Trigonal Ga2Al3N4As from first principles

Ga2Al3N4As was derived from Ga2Al3P4As (R3m; itself made from AlP by substitution) by replacing P by N.

VASP relaxed the cell in PBE, with PBE PAW potentials (N, Al, Ga_d, As), a 520 eV cutoff, Gaussian smearing of 0.1 eV. A copy was also relaxed with the machine-learned potential PET-OMAD-S.

Computing times, on virtual CPUs of a shared server
Method | k-points | One run
PBE (VASP) | 10×10×10 | 3.3 min on 2 CPUs
PET-OMAD-S | n/a | under 1 s on 1 CPU
One run is the wall time to compute the 10-atom cell from scratch, at fixed geometry with those k-points, plus any analysis of its bands, orbitals and charges, which differs between methods.

The density of states is a broadened average over interpolated bands, and can be 20% or more from the value at the Fermi level itself.

The crystal is trigonal (R3m). Its primitive cell in JSON:
{"lattice_angstrom": [[-3.2523, 0.0, 0.0], [1.6261, -2.8166, 0.0], [1.6261, 0.9389, 14.1875]], "species": ["Al", "Al", "Al", "N", "N", "N", "N", "Ga", "Ga", "As"], "fractional": [[0.2014, 0.6007, 0.8021], [0.6288, 0.8144, 0.4432], [0.7748, 0.3874, 0.1621], [0.291, 0.6455, 0.9366], [0.5081, 0.254, 0.7621], [0.7172, 0.8586, 0.5758], [0.083, 0.0415, 0.1245], [0.9882, 0.9941, 0.9823], [0.4148, 0.2074, 0.6222], [0.8927, 0.4464, 0.3391]]}

Property | Method and value
Formation energy (eV/atom) | PBE gives −0.602, PET-OMAD-S gives −0.715
Volume per atom (Å³) | PBE gives 13.00, PET-OMAD-S gives 12.69
Bulk modulus (GPa) | PET-OMAD-S gives 142
Density of states at E_F (states/eV per atom) | PBE gives 0.14

It has no band gap in PBE.

At 0 K, PET-OMAD-S finds no imaginary vibration in a supercell of 40 atoms.